Relaxed structures: Sc2CdSnO6

In Sc2CdSnO6, one Sc atom in 8 (site 2 of 2) was replaced by Ti or Zr. All runs used one cell of 40 atoms, in which the atoms and the lattice relaxed.

Sc2CdSnO6 (R3), relaxed in r2SCAN:
{"group": "R3", "cell": {"a": 5.419, "c": 14.518}, "sites": [["Cd", "3a", 0, 0, 0.4995], ["O", "9b", 0.0001, 0.3174, 0.3754], ["O", "9b", 0.0313, 0.6305, 0.5484], ["Sc", "3a", 0, 0, 0.28], ["Sc", "3a", 0, 0, 0.7743], ["Sn", "3a", 0, 0, 0.9818]]}

Sc2CdSnO6 (R3), relaxed in PBEsol:
{"group": "R3", "cell": {"a": 5.406, "c": 14.472}, "sites": [["Cd", "3a", 0, 0, 0.5002], ["O", "9b", 0.0023, 0.3171, 0.3755], ["O", "9b", 0.0303, 0.6296, 0.5478], ["Sc", "3a", 0, 0, 0.2801], ["Sc", "3a", 0, 0, 0.7744], ["Sn", "3a", 0, 0, 0.9823]]}

Sc2CdSnO6 (R3), relaxed in r2SCAN+D3(BJ):
{"group": "R3", "cell": {"a": 5.405, "c": 14.457}, "sites": [["Cd", "3a", 0, 0, 0.4996], ["O", "9b", 0.0001, 0.3171, 0.3755], ["O", "9b", 0.0312, 0.6305, 0.5483], ["Sc", "3a", 0, 0, 0.28], ["Sc", "3a", 0, 0, 0.7742], ["Sn", "3a", 0, 0, 0.982]]}

Ti substituting for Sc (site 2 of 2) in Sc2CdSnO6 (R3), 1 in 8, spin-polarized, relaxed in r2SCAN:
{"group": "R3", "cell": {"a": 10.827, "c": 14.464}, "sites": [["Cd", "3a", 0, 0, 0.4991], ["Cd", "9b", 0.1668, 0.3341, 0.8337], ["O", "9b", 0.0019, 0.3431, 0.625], ["O", "9b", 0.0083, 0.8332, 0.9585], ["O", "9b", 0.0154, 0.201, 0.4521], ["O", "9b", 0.0157, 0.7003, 0.4508], ["O", "9b", 0.0197, 0.15, 0.1211], ["O", "9b", 0.1597, 0.1588, 0.6236], ["O", "9b", 0.1689, 0.1606, 0.2912], ["O", "9b", 0.1823, 0.0336, 0.7845], ["Sc", "3a", 0, 0, 0.7193], ["Sc", "9b", 0.0002, 0.4998, 0.7204], ["Sc", "9b", 0.1666, 0.833, 0.5586], ["Sn", "3a", 0, 0, 0.0187], ["Sn", "9b", 0.0012, 0.5, 0.0171], ["Ti", "3a", 0, 0, 0.2248]]}

Ti substituting for Sc (site 2 of 2) in Sc2CdSnO6 (R3), 1 in 8, spin-polarized, relaxed in PBEsol:
{"group": "R3", "cell": {"a": 10.822, "c": 14.387}, "sites": [["Cd", "3a", 0, 0, 0.4979], ["Cd", "9b", 0.001, 0.5001, 0.4984], ["O", "9b", 0.0005, 0.8417, 0.6231], ["O", "9b", 0.0048, 0.3461, 0.6253], ["O", "9b", 0.0091, 0.8307, 0.9589], ["O", "9b", 0.0146, 0.7008, 0.4506], ["O", "9b", 0.0146, 0.2014, 0.4527], ["O", "9b", 0.0207, 0.1494, 0.1238], ["O", "9b", 0.1626, 0.1533, 0.2904], ["O", "9b", 0.1816, 0.0346, 0.7851], ["Sc", "3a", 0, 0, 0.7189], ["Sc", "9b", 0.0017, 0.4998, 0.7214], ["Sc", "9b", 0.1664, 0.8329, 0.5583], ["Sn", "3a", 0, 0, 0.0171], ["Sn", "9b", 0.0011, 0.4993, 0.0159], ["Ti", "3a", 0, 0, 0.2262]]}

Ti substituting for Sc (site 2 of 2) in Sc2CdSnO6 (R3), 1 in 8, spin-polarized, relaxed in r2SCAN+D3(BJ):
{"group": "R3", "cell": {"a": 10.8, "c": 14.402}, "sites": [["Cd", "3a", 0, 0, 0.4989], ["Cd", "9b", 0.1668, 0.3342, 0.8336], ["O", "9b", 0.002, 0.3432, 0.6249], ["O", "9b", 0.0085, 0.8332, 0.9584], ["O", "9b", 0.0153, 0.201, 0.4522], ["O", "9b", 0.0157, 0.7003, 0.4509], ["O", "9b", 0.0199, 0.1501, 0.1213], ["O", "9b", 0.1595, 0.1586, 0.6235], ["O", "9b", 0.1691, 0.1604, 0.2912], ["O", "9b", 0.1822, 0.0335, 0.7846], ["Sc", "3a", 0, 0, 0.7194], ["Sc", "9b", 0.0002, 0.4998, 0.7205], ["Sc", "9b", 0.1666, 0.8329, 0.5587], ["Sn", "3a", 0, 0, 0.0185], ["Sn", "9b", 0.0012, 0.5, 0.017], ["Ti", "3a", 0, 0, 0.2249]]}

Zr substituting for Sc (site 2 of 2) in Sc2CdSnO6 (R3), 1 in 8, relaxed in r2SCAN:
{"group": "R3", "cell": {"a": 10.898, "c": 14.555}, "sites": [["Cd", "3a", 0, 0, 0.5003], ["Cd", "9b", 0.0056, 0.5035, 0.4983], ["O", "9b", 0.0013, 0.8425, 0.6253], ["O", "9b", 0.0017, 0.3423, 0.6256], ["O", "9b", 0.0089, 0.8295, 0.9579], ["O", "9b", 0.0142, 0.7017, 0.4512], ["O", "9b", 0.0152, 0.2012, 0.4518], ["O", "9b", 0.0169, 0.1496, 0.1188], ["O", "9b", 0.17, 0.6737, 0.958], ["O", "9b", 0.1814, 0.0365, 0.7864], ["Sc", "3a", 0, 0, 0.7197], ["Sc", "9b", 0.0009, 0.4996, 0.7206], ["Sc", "9b", 0.0021, 0.5009, 0.2259], ["Sn", "3a", 0, 0, 0.0117], ["Sn", "9b", 0.1669, 0.3352, 0.3521], ["Zr", "3a", 0, 0, 0.2247]]}

Zr substituting for Sc (site 2 of 2) in Sc2CdSnO6 (R3), 1 in 8, relaxed in PBEsol:
{"group": "R3", "cell": {"a": 10.87, "c": 14.508}, "sites": [["Cd", "3a", 0, 0, 0.4997], ["Cd", "9b", 0.0053, 0.5033, 0.4977], ["O", "9b", 0.0025, 0.844, 0.6252], ["O", "9b", 0.0029, 0.3439, 0.6254], ["O", "9b", 0.009, 0.8284, 0.9579], ["O", "9b", 0.0138, 0.7015, 0.4519], ["O", "9b", 0.0146, 0.201, 0.4524], ["O", "9b", 0.0173, 0.1502, 0.1192], ["O", "9b", 0.1707, 0.1623, 0.2913], ["O", "9b", 0.1809, 0.0362, 0.7871], ["Sc", "3a", 0, 0, 0.7197], ["Sc", "9b", 0.0009, 0.4997, 0.7205], ["Sc", "9b", 0.0021, 0.5008, 0.2258], ["Sn", "3a", 0, 0, 0.011], ["Sn", "9b", 0.1668, 0.3354, 0.3515], ["Zr", "3a", 0, 0, 0.2246]]}

Zr substituting for Sc (site 2 of 2) in Sc2CdSnO6 (R3), 1 in 8, relaxed in r2SCAN+D3(BJ):
{"group": "R3", "cell": {"a": 10.872, "c": 14.489}, "sites": [["Cd", "3a", 0, 0, 0.5002], ["Cd", "9b", 0.0055, 0.5035, 0.4982], ["O", "9b", 0.0013, 0.8427, 0.6253], ["O", "9b", 0.0016, 0.3424, 0.6254], ["O", "9b", 0.0091, 0.8291, 0.9578], ["O", "9b", 0.0142, 0.7017, 0.4515], ["O", "9b", 0.0151, 0.201, 0.4519], ["O", "9b", 0.0169, 0.1497, 0.1188], ["O", "9b", 0.1699, 0.6739, 0.9579], ["O", "9b", 0.1814, 0.0365, 0.7866], ["Sc", "3a", 0, 0, 0.7198], ["Sc", "9b", 0.0009, 0.4997, 0.7206], ["Sc", "9b", 0.0022, 0.5009, 0.226], ["Sn", "3a", 0, 0, 0.0111], ["Sn", "9b", 0.1669, 0.3352, 0.352], ["Zr", "3a", 0, 0, 0.2247]]}
